Relaxed structures from a DFT study of As on O's site in SiO2 (P3221)

They can include metastable forms and reference structures, such as a clean host or a free molecule. Learned potentials proposed many of the starting structures, and made any amorphous part.

A periodic cell (AsO107Si54, charge +4, atomic moments summing to 0.6 μB), relaxed in r2SCAN:
162
Lattice="7.3794 -4.2605 -10.8317 0 8.521 -10.8317 7.3794 4.2605 10.8317" pbc="T T T"
O 8.788 5.386 -17.306
O 5.805 3.546 -17.012
Si 6.277 2.2 -16.238
Si 8.793 6.359 -16.037
O 7.724 2.469 -15.586
O 10.233 6.6 -15.387
O 7.716 5.9 -14.941
Si 8.706 1.958 -14.406
Si 6.238 6.212 -14.389
Si 11.302 6.034 -14.315
O 8.161 0.565 -13.792
O 5.61 4.885 -13.759
O 10.749 4.685 -13.655
O 6.234 7.424 -13.326
O 8.735 3.061 -13.224
O 11.485 7.129 -13.115
Si 7.17 0.015 -12.645
Si 9.651 4.206 -12.561
Si 4.713 4.262 -12.561
O 8.722 5.437 -12.078
O 6.244 1.19 -12.045
O 3.766 5.41 -11.947
O 3.123 7.908 -11.451
O 8.092 7.909 -11.475
O 8.014 -0.617 -11.415
O 5.678 3.674 -11.397
O 10.437 3.652 -11.262
O 13.076 8.185 -11.211
Si 8.608 6.501 -10.866
Si 6.138 2.239 -10.83
Si 3.697 6.548 -10.8
Si 13.615 6.535 -10.802
Si 11.038 2.265 -10.707
O 10.06 6.736 -10.196
O 5.167 6.827 -10.201
O 7.524 -2.833 -10.048
O 7.527 2.335 -10.02
O 5.035 1.682 -9.76
O 12.517 5.996 -9.786
O 7.6 5.964 -9.726
O 2.722 6.046 -9.61
O 10.048 1.701 -9.547
Si 3.574 2.047 -9.185
Si 6.154 6.235 -9.067
Si 11.07 6.182 -9.076
Si 1.269 6.25 -8.954
Si 8.633 2.062 -8.903
O 13.045 8.887 -8.596
O 5.561 4.833 -8.505
O 10.627 4.796 -8.403
O 8.089 9.006 -8.429
O 3.152 9.073 -8.376
O 8.187 0.79 -7.928
O 3.712 3.042 -7.922
O 11.168 7.253 -7.867
O 8.663 3.243 -7.809
O 1.288 7.335 -7.762
O 6.251 7.256 -7.82
As 5.208 -0.4 -7.619
Si 4.66 4.217 -7.338
Si 12.197 8.345 -7.318
Si 9.699 4.312 -7.177
Si 2.277 8.465 -7.168
Si 7.149 8.452 -7.226
O 11.353 9.588 -6.705
O 6.221 9.654 -6.678
O 11.152 1.129 -6.643
O 3.682 -0.666 -6.504
O 3.787 5.278 -6.531
O 13.715 5.251 -6.475
O 8.823 5.476 -6.51
Si 7.84 0.615 -6.403
O 6.114 0.759 -6.375
O 5.715 3.459 -6.301
O 0.922 3.511 -6.142
O 10.608 3.617 -6.028
O 3.239 7.824 -6.047
O 8.093 7.947 -6.017
O 8.322 -0.676 -5.713
Si 3.91 -2.125 -5.523
Si 11.196 2.232 -5.466
Si 1.387 2.203 -5.351
Si 6.063 2.212 -5.433
Si 3.76 6.447 -5.4
Si 8.693 6.606 -5.358
O 7.76 1.933 -5.237
O 5.255 6.676 -4.859
O 5.329 -1.832 -4.847
O 2.873 2.445 -4.755
O 12.643 2.394 -4.805
O 10.149 6.921 -4.738
O 10.119 10.472 -4.49
O 10.175 1.661 -4.311
O 2.797 5.974 -4.193
O 7.706 6.06 -4.189
O 12.599 6.087 -4.246
O 5.324 10.103 -4.235
O 5.347 1.955 -4.069
Si 8.74 1.896 -3.68
Si 8.678 10.604 -3.739
Si 13.633 1.995 -3.596
Si 6.217 6.337 -3.612
Si 11.142 6.322 -3.608
Si 3.801 2.067 -3.489
O 10.57 4.909 -3.063
O 3.449 0.596 -2.957
O 8.115 0.634 -2.963
O 8.257 9.22 -3.029
O 13.129 0.615 -2.884
O 8.566 3.248 -2.853
O 5.681 5.004 -2.87
O 6.219 7.589 -2.586
O 8.791 11.744 -2.608
O 13.601 3.135 -2.46
O 3.791 3.206 -2.374
O 11.196 7.346 -2.36
Si 9.524 4.301 -2.009
Si 2.37 0.029 -1.884
Si 7.213 8.662 -1.923
Si 7.152 0.021 -1.783
Si 12.108 -0.012 -1.834
Si 4.728 4.366 -1.732
O 1.484 1.289 -1.41
O 10.944 0.978 -1.346
O 8.623 5.426 -1.296
O 6.371 9.931 -1.306
O 6.259 1.208 -1.178
O 3.747 5.464 -1.086
O 10.352 3.491 -0.863
O 7.987 7.948 -0.701
O 5.656 3.705 -0.589
Si 10.882 2.135 -0.205
Si 1.244 2.231 -0.125
Si 8.523 6.544 -0.123
Si 6.113 2.289 0.026
O 12.423 2.178 0.368
O 9.993 6.84 0.497
O 2.56 2.479 0.741
O 7.545 2.511 0.743
O 7.634 11.088 0.729
Si 13.395 0.963 0.81
O 5.117 6.767 0.755
O 5.057 1.731 1.101
O 10.003 1.696 1.064
O 7.595 5.978 1.073
Si 8.575 1.882 1.798
Si 3.637 1.95 1.824
Si 6.178 6.19 1.822
O 10.354 4.894 2.246
O 8.101 9.099 2.423
O 5.689 4.781 2.453
O 3.739 3.065 2.99
O 6.33 7.25 3.031
O 8.788 2.922 3.051
Si 9.607 4.2 3.492
Si 4.706 4.196 3.597
Si 7.262 8.418 3.628
O 8.867 5.18 4.472
O 5.56 3.587 4.829
Si 6.18 2.198 5.367
O 7.653 2.52 5.939
O 7.736 6.043 6.647

A periodic cell (AsO107Si54, charge +1), relaxed in r2SCAN:
162
Lattice="7.3794 -4.2605 -10.8317 0 8.521 -10.8317 7.3794 4.2605 10.8317" pbc="T T T"
O 8.718 5.483 -17.464
O 5.637 3.638 -16.843
Si 6.203 2.254 -16.224
O 7.663 2.5 -15.593
O 7.646 6.046 -15.128
Si 11.149 6.238 -14.461
Si 6.188 6.257 -14.478
Si 8.67 1.987 -14.433
O 8.151 0.603 -13.787
O 5.666 4.886 -13.816
O 10.606 4.853 -13.846
O 6.227 7.407 -13.35
O 8.742 3.101 -13.264
O 11.204 7.343 -13.285
Si 9.685 4.26 -12.657
Si 7.216 -0.023 -12.626
Si 4.74 4.258 -12.64
O 6.272 1.116 -11.977
O 3.816 5.401 -11.985
O 8.745 5.411 -12.034
O 5.671 3.626 -11.474
O 10.648 3.682 -11.495
O 3.269 7.923 -11.499
O 8.127 7.909 -11.543
O 13.057 7.921 -11.479
O 8.136 -0.629 -11.437
Si 8.677 6.543 -10.882
Si 6.239 2.26 -10.84
Si 3.769 6.542 -10.838
Si 13.601 6.543 -10.827
O 7.714 2.506 -10.237
O 5.236 6.77 -10.215
O 10.143 6.786 -10.248
O 10.201 1.804 -9.697
O 7.698 6.049 -9.695
O 2.761 6.07 -9.666
O 12.598 6.054 -9.659
O 7.739 -2.567 -9.646
O 5.281 1.761 -9.614
Si 6.229 -2.463 -9.128
Si 8.745 2.055 -9.081
Si 11.116 6.258 -9.069
Si 1.302 6.303 -9.021
Si 6.246 6.303 -9.045
Si 3.835 2.046 -8.941
O 8.259 0.647 -8.419
O 5.729 4.933 -8.365
O 10.605 4.871 -8.441
O 13.091 8.984 -8.385
O 3.252 9.154 -8.377
O 8.22 9.198 -8.37
O 3.424 0.629 -8.22
O 8.76 3.147 -7.897
O 11.135 7.34 -7.864
O 6.317 7.445 -7.907
O 3.927 3.156 -7.779
O 1.361 7.416 -7.849
As 5.495 -0.912 -7.553
Si 9.682 4.297 -7.246
Si 4.779 4.393 -7.178
Si 12.087 8.445 -7.207
Si 2.292 8.569 -7.218
Si 7.25 8.572 -7.237
Si 7.391 0.318 -7.114
O 11.19 1.164 -6.577
O 8.739 5.438 -6.607
O 13.64 5.438 -6.594
O 3.792 5.544 -6.635
O 11.149 9.623 -6.605
O 6.307 9.718 -6.611
O 6.711 1.631 -6.514
O 10.61 3.682 -6.075
O 8.17 7.944 -6.065
O 8.169 -0.551 -6.014
O 0.758 3.702 -6.048
O 3.183 7.997 -5.994
O 5.672 3.918 -5.912
Si 3.665 -2.073 -5.402
Si 8.69 -1.972 -5.419
Si 1.284 2.312 -5.432
Si 11.108 2.294 -5.422
Si 3.733 6.598 -5.402
Si 8.68 6.551 -5.432
Si 6.292 2.58 -5.275
O 5.186 -1.806 -4.867
O 10.143 -1.755 -4.783
O 2.74 2.528 -4.782
O 5.193 6.815 -4.75
O 10.146 6.754 -4.789
O 12.554 2.515 -4.748
O 7.642 2.871 -4.462
O 5.212 1.821 -4.337
O 10.053 1.802 -4.299
O 2.746 6.024 -4.257
O 7.669 6.07 -4.269
O 5.229 10.278 -4.268
O 12.594 5.999 -4.225
O 10.141 10.175 -4.19
Si 3.764 2.026 -3.638
Si 13.586 1.987 -3.624
Si 11.126 6.249 -3.608
Si 6.214 6.284 -3.611
Si 8.671 10.493 -3.584
Si 8.681 2.083 -3.506
O 3.264 0.628 -3.005
O 13.077 0.588 -3.002
O 8.078 0.664 -3.028
O 5.712 4.879 -2.996
O 10.599 4.863 -2.97
O 8.136 9.127 -2.933
O 3.838 3.128 -2.461
O 8.768 11.644 -2.457
O 13.675 3.083 -2.438
O 6.292 7.355 -2.398
O 11.184 7.37 -2.444
O 8.89 3.026 -2.219
Si 7.171 0.018 -1.853
Si 2.332 0.011 -1.832
Si 12.132 -0.016 -1.841
Si 4.774 4.278 -1.825
Si 7.226 8.502 -1.756
Si 9.761 4.281 -1.722
O 11.16 1.143 -1.258
O 6.231 1.148 -1.193
O 1.403 1.163 -1.186
O 3.849 5.44 -1.201
O 8.814 5.416 -1.093
O 6.295 9.657 -1.127
O 5.694 3.66 -0.648
O 10.768 3.715 -0.58
O 8.188 7.902 -0.597
Si 11.16 2.238 -0.074
Si 1.339 2.257 -0.001
Si 6.213 2.266 -0.024
Si 3.815 6.561 -0.039
Si 8.713 6.529 0.065
O 12.68 2.325 0.495
O 2.786 2.516 0.648
O 7.699 2.466 0.567
O 5.275 6.78 0.605
O 7.675 11.072 0.649
O 10.161 6.746 0.759
O 10.183 1.783 1.128
O 5.246 1.779 1.176
O 7.702 6.018 1.213
Si 8.706 2.03 1.745
Si 3.787 2.014 1.818
Si 6.228 6.277 1.811
O 8.155 9.176 2.444
O 5.69 4.902 2.455
O 8.762 3.231 2.827
O 3.84 3.13 2.986
O 6.283 7.408 2.965
Si 4.766 4.284 3.626
Si 9.653 4.287 3.636
Si 7.209 8.562 3.602
O 8.755 5.493 4.188
O 5.708 3.681 4.797
O 10.392 3.562 4.878
Si 6.235 2.284 5.413
O 7.7 2.485 6.06
O 7.652 6.021 6.53

A periodic cell (AsO47Si24, charge +1), relaxed in r2SCAN:
72
Lattice="-4.9196 -8.521 0 -9.8392 0 0 0 0 -10.8317" pbc="T T T"
Si -6.129 -2.163 -10.802
O -7.011 -6.088 -10.283
O -11.992 -6.027 -10.32
O -4.627 -1.952 -10.272
O -9.425 -1.752 -10.149
O -2.08 -2.462 -9.833
O -9.515 -6.657 -9.695
O -4.56 -6.762 -9.624
O -7.033 -2.695 -9.539
Si -3.525 -2.304 -9.16
Si -6.067 -6.656 -9.097
Si -11.012 -6.477 -9.116
Si -8.494 -2.274 -8.946
O -11.491 -7.87 -8.457
O -6.538 -8.008 -8.369
O -3.911 -3.699 -8.41
O -9.088 -3.621 -8.269
O -11.045 -5.346 -7.96
O -3.534 -1.154 -8.033
O -8.335 -1.154 -7.797
As -6.734 -5.072 -7.497
Si -2.675 -0.049 -7.265
Si -12.393 -8.428 -7.24
Si -10.141 -4.259 -7.204
Si -4.75 -3.961 -7.062
O -8.595 -7.426 -6.686
O -13.375 -7.275 -6.67
O -11.06 -3.094 -6.594
O -5.365 -2.599 -6.499
O -9.324 -4.979 -6.002
O -1.823 -0.624 -6.026
O -6.537 -0.35 -5.993
O -3.982 -4.806 -5.94
Si -8.663 -6.353 -5.469
Si -13.402 -6.277 -5.397
Si -1.266 -2.003 -5.395
Si -5.948 -1.683 -5.31
O -7.087 -6.096 -5.038
O -9.634 -1.769 -4.787
O -11.973 -6.158 -4.688
O -7.109 -2.459 -4.496
O -4.687 -1.375 -4.369
O -4.664 -6.804 -4.342
O -2.284 -2.53 -4.265
O -9.49 -6.86 -4.192
Si -6.14 -6.568 -3.756
Si -8.521 -2.276 -3.728
Si -10.943 -6.589 -3.519
Si -3.647 -2.221 -3.461
O -6.712 -7.925 -3.101
O -8.956 -3.701 -3.106
O -4.28 -3.626 -2.997
O -11.417 -7.941 -2.79
O -6.132 -5.425 -2.619
O -8.409 -1.195 -2.534
O -10.856 -5.386 -2.449
O -3.363 -1.311 -2.168
Si -5.201 -4.333 -1.876
Si -9.876 -4.233 -1.887
Si -7.534 -0.095 -1.752
Si -2.518 -0.004 -1.778
O -10.728 -3.011 -1.268
O -8.44 -7.423 -1.159
O -6.164 -3.256 -1.157
O -13.443 -7.495 -1.15
O -4.252 -4.998 -0.75
O -8.945 -4.85 -0.714
O -1.43 -0.478 -0.668
O -6.716 -0.773 -0.532
Si -13.474 -6.311 -0.057
Si -8.511 -6.251 -0.06
Si -10.84 -1.927 -0.079

A periodic cell (AsO107Si54, charge +1), relaxed in r2SCAN:
162
Lattice="7.3794 -4.2605 -10.8317 0 8.521 -10.8317 7.3794 4.2605 10.8317" pbc="T T T"
O 8.703 5.441 -17.457
O 5.587 3.606 -16.827
Si 6.175 2.224 -16.221
O 7.632 2.476 -15.584
O 7.638 6.001 -15.122
Si 6.167 6.232 -14.508
Si 8.644 1.952 -14.433
Si 11.165 6.188 -14.445
O 8.114 0.574 -13.778
O 10.63 4.803 -13.825
O 5.622 4.875 -13.837
O 6.192 7.392 -13.39
O 8.737 3.068 -13.268
O 11.205 7.302 -13.273
Si 9.679 4.222 -12.655
Si 7.177 -0.054 -12.618
Si 4.718 4.231 -12.649
O 6.225 1.079 -11.974
O 3.79 5.368 -11.988
O 8.732 5.377 -12.049
O 8.085 7.859 -11.557
O 5.657 3.594 -11.49
O 10.622 3.648 -11.475
O 3.246 7.889 -11.508
O 13.055 7.915 -11.471
O 8.095 -0.671 -11.432
Si 8.652 6.503 -10.894
Si 6.192 2.221 -10.836
Si 3.746 6.509 -10.843
Si 13.586 6.525 -10.836
O 10.114 6.758 -10.256
O 7.671 2.44 -10.234
O 5.217 6.739 -10.225
O 7.735 -2.633 -9.654
O 10.176 1.759 -9.701
O 2.744 6.04 -9.665
O 7.674 5.999 -9.709
O 12.576 6.027 -9.679
O 5.221 1.723 -9.618
Si 6.235 -2.532 -9.11
Si 8.719 2.012 -9.086
Si 11.095 6.229 -9.084
Si 6.223 6.259 -9.056
Si 3.77 2.031 -8.953
Si 1.282 6.266 -9.026
O 10.588 4.84 -8.455
O 8.261 0.605 -8.4
O 5.694 4.889 -8.385
O 13.09 8.91 -8.392
O 3.228 9.121 -8.382
O 8.189 9.141 -8.408
O 8.73 3.127 -7.925
O 11.108 7.307 -7.872
O 1.341 7.376 -7.85
O 6.299 7.391 -7.909
O 3.902 3.108 -7.764
As 5.519 -0.925 -7.58
Si 9.66 4.266 -7.266
Si 7.233 8.529 -7.256
Si 4.76 4.348 -7.185
Si 12.066 8.406 -7.215
Si 2.273 8.53 -7.222
Si 7.425 0.273 -7.075
O 11.145 9.617 -6.652
O 11.158 1.117 -6.56
O 8.723 5.408 -6.62
O 13.625 5.422 -6.601
O 3.775 5.498 -6.64
O 6.291 9.676 -6.624
O 6.774 1.591 -6.46
O 10.588 3.644 -6.1
O 0.726 3.663 -6.059
O 8.163 7.916 -6.085
O 8.214 -0.59 -5.985
O 3.165 7.953 -6.004
O 5.674 3.878 -5.933
Si 8.697 -2.026 -5.404
Si 1.24 2.275 -5.428
Si 11.075 2.265 -5.422
Si 8.664 6.523 -5.446
Si 3.706 6.552 -5.409
Si 6.288 2.555 -5.261
O 5.195 -1.828 -4.933
O 10.152 -1.828 -4.771
O 2.708 2.482 -4.803
O 10.131 6.727 -4.803
O 5.165 6.775 -4.76
O 12.519 2.493 -4.748
O 5.186 1.786 -4.359
O 7.597 2.885 -4.395
O 10.013 1.8 -4.297
O 2.712 5.977 -4.271
O 7.65 6.054 -4.28
O 5.245 10.235 -4.257
O 12.572 5.95 -4.225
O 10.144 10.163 -4.224
Si 3.74 1.997 -3.66
Si 13.546 1.971 -3.617
Si 11.103 6.22 -3.618
Si 6.194 6.264 -3.622
Si 8.67 10.467 -3.609
Si 8.654 2.074 -3.48
O 3.256 0.6 -3.013
O 8.056 0.647 -3.02
O 13.042 0.567 -3.002
O 10.557 4.842 -2.979
O 5.705 4.862 -2.989
O 8.137 9.1 -2.955
O 3.817 3.114 -2.496
O 11.166 7.341 -2.454
O 8.763 11.617 -2.481
O 13.624 3.06 -2.426
O 6.264 7.353 -2.426
O 8.886 2.99 -2.177
Si 7.137 -0.014 -1.863
Si 2.32 -0.017 -1.846
Si 12.114 -0.04 -1.83
Si 4.752 4.251 -1.837
Si 7.202 8.495 -1.784
Si 9.758 4.256 -1.707
O 1.385 1.133 -1.205
O 6.197 1.106 -1.188
O 11.149 1.115 -1.228
O 3.823 5.411 -1.212
O 6.281 9.663 -1.162
O 8.82 5.392 -1.067
O 5.66 3.619 -0.658
O 10.795 3.7 -0.589
O 8.14 7.887 -0.613
Si 11.153 2.222 -0.056
Si 1.317 2.216 -0.012
Si 6.185 2.232 -0.028
Si 3.793 6.52 -0.039
Si 8.69 6.534 0.066
O 12.668 2.302 0.541
O 7.672 2.442 0.561
O 2.764 2.481 0.635
O 5.257 6.73 0.598
O 7.661 11.039 0.642
O 10.137 6.808 0.738
O 10.157 1.793 1.136
O 5.223 1.751 1.178
O 7.693 6.014 1.225
Si 8.669 1.997 1.745
Si 3.76 1.983 1.813
Si 6.209 6.252 1.815
O 8.13 9.14 2.434
O 5.669 4.882 2.467
O 10.64 4.894 2.544
O 8.689 3.161 2.868
O 3.811 3.102 2.979
O 6.238 7.393 2.959
Si 4.739 4.25 3.629
Si 9.581 4.259 3.619
Si 7.181 8.534 3.595
O 8.664 5.426 4.222
O 5.679 3.634 4.794
O 10.398 3.554 4.833
Si 6.226 2.242 5.402
Si 11.035 2.176 5.386
O 7.7 2.45 6.031
O 7.622 6.019 6.561

A periodic cell (AsO47Si24, charge +1), relaxed in r2SCAN:
72
Lattice="-4.9196 -8.521 0 -9.8392 0 0 0 0 -10.8317" pbc="T T T"
Si -10.799 -2.068 -10.782
O -7.032 -6.225 -10.515
O -11.938 -6.092 -10.28
O -4.456 -1.714 -10.326
O -9.402 -1.958 -9.966
O -9.461 -6.84 -9.727
O -2.046 -2.634 -9.736
O -4.606 -6.411 -9.558
O -6.842 -2.512 -9.646
Si -6.168 -6.451 -9.19
Si -10.908 -6.486 -9.108
Si -3.479 -2.226 -9.147
Si -8.246 -2.269 -8.915
O -4.08 -3.552 -8.441
O -11.421 -7.767 -8.284
O -6.494 -7.774 -8.322
O -10.766 -5.198 -8.133
O -8.521 -3.75 -8.113
O -3.366 -1.088 -8.019
O -8.189 -1.165 -7.758
As -6.949 -5.002 -7.5
Si -7.488 -8.467 -7.237
Si -9.904 -4.248 -7.195
Si -5.006 -3.817 -7.162
Si -12.38 -8.373 -7.14
O -10.703 -2.932 -6.78
O -13.486 -7.293 -6.692
O -8.565 -7.466 -6.555
O -5.497 -2.453 -6.498
O -4.306 -4.837 -6.136
O -1.624 -0.537 -6.072
O -9.342 -5.005 -5.903
O -6.606 -0.246 -5.823
Si -3.749 -6.212 -5.489
Si -1.132 -1.954 -5.495
Si -8.72 -6.404 -5.332
Si -5.967 -1.597 -5.212
O -12.136 -5.965 -4.844
O -9.597 -1.749 -4.696
O -7.287 -6.156 -4.647
O -2.288 -2.603 -4.572
O -4.747 -6.754 -4.357
O -7.072 -2.39 -4.338
O -4.637 -1.353 -4.342
O -9.75 -6.91 -4.213
Si -6.15 -6.594 -3.587
Si -11.192 -6.48 -3.633
Si -8.517 -2.278 -3.617
Si -3.549 -2.304 -3.603
O -4.22 -3.709 -3.175
O -8.949 -3.735 -3.076
O -6.497 -8.013 -2.91
O -11.81 -7.769 -2.901
O -11.046 -5.27 -2.574
O -6.042 -5.45 -2.455
O -8.476 -1.248 -2.369
O -3.096 -1.535 -2.269
Si -9.935 -4.305 -1.927
Si -5.045 -4.306 -1.914
Si -2.414 -0.19 -1.721
Si -7.642 -0.033 -1.718
O -8.496 -7.701 -1.22
O -10.654 -3.077 -1.185
O -5.913 -3.137 -1.206
O -13.556 -7.558 -0.921
O -9.071 -5.116 -0.84
O -4.003 -4.918 -0.84
O -6.562 -0.631 -0.664
O -1.435 -0.618 -0.495
Si -8.551 -6.476 -0.183
Si -5.933 -1.99 -0.074
Si -3.608 -6.232 0.001

A periodic cell (AsO107Si54, charge +1), relaxed in r2SCAN:
162
Lattice="7.3794 -4.2605 -10.8317 0 8.521 -10.8317 7.3794 4.2605 10.8317" pbc="T T T"
O 8.682 5.454 -17.482
O 5.619 3.647 -16.842
Si 6.181 2.261 -16.233
O 7.641 2.51 -15.602
O 7.591 6.031 -15.15
Si 11.08 6.208 -14.525
Si 8.648 1.988 -14.448
Si 6.164 6.235 -14.43
O 10.537 4.822 -13.911
O 8.133 0.591 -13.83
O 5.675 4.837 -13.799
O 8.707 3.079 -13.255
O 6.255 7.347 -13.267
O 11.186 7.288 -13.334
Si 7.22 -0.048 -12.664
Si 9.658 4.248 -12.68
Si 4.734 4.225 -12.636
O 8.744 5.417 -12.051
O 6.271 1.083 -11.998
O 3.814 5.371 -11.979
O 8.159 -0.638 -11.485
O 5.676 3.603 -11.474
O 10.646 3.681 -11.531
O 3.266 7.892 -11.497
O 8.163 7.922 -11.513
O 13.037 7.869 -11.535
Si 6.27 2.239 -10.872
Si 8.699 6.535 -10.885
Si 3.77 6.513 -10.833
Si 13.603 6.53 -10.827
O 7.75 2.503 -10.296
O 10.17 6.77 -10.262
O 5.236 6.742 -10.206
O 10.213 1.831 -9.684
O 2.76 6.035 -9.664
O 7.715 6.034 -9.705
O 7.713 -2.434 -9.577
O 5.337 1.762 -9.619
O 12.63 6.097 -9.615
Si 6.161 -2.361 -9.173
Si 8.744 2.081 -9.097
Si 11.136 6.294 -9.057
Si 1.296 6.291 -9.041
Si 6.268 6.301 -9.046
Si 3.918 2.025 -8.911
O 8.229 0.696 -8.418
O 10.627 4.913 -8.413
O 3.243 9.143 -8.387
O 5.764 4.944 -8.33
O 13.094 9.122 -8.316
O 8.277 9.229 -8.343
O 3.661 0.559 -8.119
O 8.737 3.205 -7.943
O 1.36 7.395 -7.863
O 11.138 7.417 -7.891
O 6.355 7.469 -7.937
O 3.968 3.153 -7.771
As 5.369 -0.845 -7.548
Si 9.668 4.326 -7.256
Si 7.305 0.354 -7.154
Si 4.795 4.408 -7.159
Si 12.079 8.505 -7.188
Si 2.275 8.558 -7.23
Si 7.272 8.596 -7.245
O 6.319 9.752 -6.655
O 11.138 1.156 -6.576
O 13.623 5.445 -6.604
O 8.728 5.47 -6.619
O 3.801 5.56 -6.636
O 6.684 1.666 -6.496
O 11.115 9.633 -6.543
O 8.048 -0.6 -6.098
O 0.749 3.713 -6.068
O 10.574 3.682 -6.085
O 3.174 8 -6.006
O 8.146 7.963 -6.043
O 5.649 3.935 -5.87
Si 8.612 -1.984 -5.459
Si 1.282 2.322 -5.465
Si 11.059 2.293 -5.429
Si 3.726 6.61 -5.397
Si 8.657 6.563 -5.427
Si 3.63 -2.081 -5.328
Si 6.245 2.582 -5.24
O 10.064 -1.738 -4.817
O 12.504 2.51 -4.753
O 10.121 6.77 -4.782
O 5.099 -1.791 -4.72
O 2.689 2.56 -4.728
O 5.174 6.836 -4.719
O 7.58 2.864 -4.406
O 5.146 10.231 -4.351
O 5.15 1.81 -4.329
O 10 1.805 -4.312
O 2.725 6.032 -4.269
O 7.645 6.061 -4.269
O 12.572 5.991 -4.239
O 10.061 10.138 -4.166
Si 13.568 1.953 -3.674
Si 3.715 2.02 -3.603
Si 11.105 6.241 -3.617
Si 6.196 6.265 -3.597
Si 8.643 2.063 -3.491
Si 8.606 10.473 -3.549
O 3.188 0.63 -2.977
O 8.055 0.636 -3.023
O 13.059 0.555 -3.043
O 5.673 4.853 -3.012
O 10.559 4.851 -3.004
O 8.083 9.101 -2.901
O 13.708 3.04 -2.485
O 3.818 3.105 -2.413
O 11.174 7.334 -2.425
O 8.724 11.62 -2.418
O 6.301 7.288 -2.343
O 8.873 2.996 -2.2
Si 12.108 -0.067 -1.893
Si 2.288 -0.014 -1.794
Si 7.179 -0.003 -1.819
Si 4.767 4.263 -1.811
Si 9.764 4.25 -1.737
Si 7.223 8.447 -1.706
O 11.099 1.076 -1.336
O 6.241 1.129 -1.158
O 3.853 5.43 -1.182
O 1.349 1.105 -1.103
O 8.838 5.373 -1.062
O 6.279 9.583 -1.061
O 5.717 3.655 -0.653
O 10.807 3.671 -0.641
O 8.228 7.86 -0.572
Si 11.157 2.173 -0.161
Si 1.319 2.265 0.024
Si 6.223 2.267 -0.008
Si 3.813 6.574 -0.044
Si 8.716 6.477 0.105
O 12.695 2.198 0.336
O 2.785 2.507 0.639
O 7.708 2.475 0.589
O 5.272 6.81 0.599
O 7.691 11.082 0.615
O 10.153 6.614 0.851
O 10.207 1.759 1.078
O 5.247 1.799 1.192
O 7.67 5.982 1.221
Si 8.753 2.039 1.729
Si 3.776 2.009 1.819
Si 6.2 6.277 1.812
O 5.629 4.911 2.444
O 8.12 9.171 2.415
O 8.879 3.276 2.771
O 3.803 3.117 2.996
O 6.265 7.399 2.972
Si 4.719 4.286 3.624
Si 7.186 8.567 3.588
Si 9.735 4.282 3.663
O 8.883 5.559 4.112
O 5.679 3.691 4.788
O 10.346 3.56 4.96
Si 6.192 2.283 5.395
O 7.625 2.478 6.11
O 7.603 5.959 6.416

A periodic cell (AsO47Si24, charge +3), relaxed in r2SCAN:
72
Lattice="-4.9196 -8.521 0 -9.8392 0 0 0 0 -10.8317" pbc="T T T"
Si -11.013 -2.061 -10.648
O -7.152 -6.411 -10.499
O -4.647 -1.671 -10.183
O -12.19 -5.966 -9.992
Si -6.233 -7.61 -9.937
O -4.73 -7.105 -9.929
O -7.123 -2.398 -9.87
O -9.661 -6.772 -9.814
O -9.704 -1.723 -9.779
O -2.302 -2.684 -9.71
Si -11.043 -6.535 -9.027
Si -3.752 -2.37 -9.048
Si -8.392 -2.141 -8.959
O -6.667 -8.127 -8.498
O -4.429 -3.727 -8.458
O -11.453 -7.904 -8.313
O -8.709 -3.71 -8.344
As -7.375 -5.149 -8.005
O -10.767 -5.398 -7.879
O -3.549 -1.371 -7.792
O -8.191 -1.254 -7.661
Si -9.857 -4.301 -7.217
Si -2.599 -0.206 -7.238
Si -12.306 -8.486 -7.072
Si -5.308 -4.061 -7.148
O -8.405 -7.54 -6.576
O -13.38 -7.416 -6.556
O -10.63 -3.173 -6.471
O -8.553 -5.009 -6.382
O -5.84 -2.78 -6.397
O -4.613 -5.112 -6.184
O -1.583 -0.715 -6.109
O -6.399 -0.356 -5.856
Si -8.482 -6.435 -5.413
Si -3.775 -6.288 -5.439
Si -10.828 -1.995 -5.345
Si -5.884 -1.722 -5.171
O -12.219 -5.743 -4.836
O -9.386 -1.643 -4.75
O -7.124 -6.269 -4.627
O -9.76 -6.436 -4.515
O -4.417 -1.576 -4.508
O -4.634 -6.862 -4.204
O -1.998 -2.561 -4.222
O -6.917 -2.299 -4.084
Si -11.164 -6.267 -3.725
Si -6.034 -6.602 -3.477
Si -3.426 -2.365 -3.492
Si -8.421 -2.122 -3.54
O -11.528 -7.718 -3.119
O -4.051 -3.757 -2.978
O -8.966 -3.538 -2.989
O -6.458 -7.975 -2.718
O -10.99 -5.175 -2.541
O -6.016 -5.393 -2.419
O -8.443 -1.011 -2.372
O -3.198 -1.455 -2.152
Si -12.379 -8.345 -1.896
Si -9.949 -4.143 -1.874
Si -5.073 -4.233 -1.804
Si -2.605 -0.057 -1.707
O -8.692 -7.548 -1.327
O -13.272 -7.15 -1.303
O -5.947 -2.971 -1.298
O -10.729 -2.916 -1.122
O -9.073 -4.924 -0.751
O -6.493 -0.429 -0.738
O -4.288 -4.82 -0.504
Si -8.706 -6.38 -0.206
O -1.668 -0.419 -0.232
Si -6.042 -1.855 -0.143
Si -3.682 -6.229 -0.017
